Relaxed structures: PbGe3SSe3

In PbGe3SSe3, a fraction x of the Se atoms was replaced by Te. Every composition used one cell of 8 atoms with 3 of these sites, and the atoms and the lattice relaxed.

PbGe3STe2Se (Pm), relaxed in rev-vdW-DF2 (VASP) (doubtful):
{"group": "Pm", "cell": {"a": 4.396, "b": 4.131, "c": 11.682, "beta": 90.76}, "sites": [["Ge", "1a", 0.5543, 0, 0.6504], ["Ge", "1a", 0.9229, 0, 0.1227], ["Ge", "1b", 0.1785, 0.5, 0.8846], ["Pb", "1b", 0.4064, 0.5, 0.3925], ["S", "1a", 0.5138, 0, 0.8529], ["Se", "1a", 0.9506, 0, 0.3397], ["Te", "1b", 0.4878, 0.5, 0.1187], ["Te", "1b", 0.9857, 0.5, 0.6386]]}
